Relaxed structures: VP

Films of VP with (10-10) faces were cut to different thicknesses. Each has the bulk's composition, and bare surfaces. The in-plane lattice was held at the bulk's, and all atoms relaxed.

The (10-10) surface of VP (P63/mmc), 5.4 Å film, relaxed in PBEsol (GPAW):
8
Lattice="3.0943 0 0 0 6.2692 0 0 0 17.4671" pbc="T T F"
P 0 1.567 6.421
V 1.547 0.129 7.517
V 1.547 3.005 7.517
P 0 4.702 8.121
P 1.547 1.567 9.346
V 0 3.264 9.95
V 0 6.14 9.95
P 1.547 4.702 11.046
